Relaxed structures: Al2Cu

Films of Al2Cu with (001) faces were cut to different thicknesses. Each has the bulk's composition, and bare surfaces. Indices refer to the conventional cell of the ordered crystal (Immm). On the cubic axes of the simpler crystal in which Al and Cu aren't told apart, (001) is of the type {110}. The in-plane lattice was held at the bulk's, and all atoms relaxed.

Al2Cu (Immm), relaxed in PBEsol (VASP):
{"group": "Immm", "cell": {"a": 2.765, "b": 3.742, "c": 8.279}, "sites": [["Al", "4i", 0, 0, 0.3389], ["Cu", "2a", 0, 0, 0]]}

The (001) surface of Al2Cu (Immm), 4.1 Å film, relaxed in PBEsol (VASP):
3
Lattice="3.7421 0 0 0 2.7651 0 0 0 15.6679" pbc="T T F"
Al 0 0 6.471
Cu 1.871 1.383 7.834
Al 0 0 9.197

The (001) surface of Al2Cu (Immm), 8.3 Å film, relaxed in PBEsol (VASP):
6
Lattice="3.7421 0 0 0 2.7651 0 0 0 19.807" pbc="T T F"
Al 0 0 6.5
Cu 1.871 1.383 7.89
Al 0 0 9.163
Al 1.871 1.383 10.644
Cu 0 0 11.917
Al 1.871 1.383 13.307

The (001) surface of Al2Cu (Immm), 12.4 Å film, relaxed in PBEsol (VASP):
9
Lattice="3.7421 0 0 0 2.7651 0 0 0 23.9461" pbc="T T F"
Al 0 0 6.569
Cu 1.871 1.383 7.916
Al 0 0 9.221
Al 1.871 1.383 10.658
Cu 0 0 11.973
Al 1.871 1.383 13.288
Al 0 0 14.725
Cu 1.871 1.383 16.03
Al 0 0 17.377

The (001) surface of Al2Cu (Immm), 16.6 Å film, relaxed in PBEsol (VASP):
12
Lattice="3.7421 0 0 0 2.7651 0 0 0 28.0852" pbc="T T F"
Al 0 0 6.481
Cu 1.871 1.383 7.858
Al 0 0 9.158
Al 1.871 1.383 10.638
Cu 0 0 11.951
Al 1.871 1.383 13.306
Al 0 0 14.779
Cu 1.871 1.383 16.135
Al 0 0 17.447
Al 1.871 1.383 18.927
Cu 0 0 20.227
Al 1.871 1.383 21.604
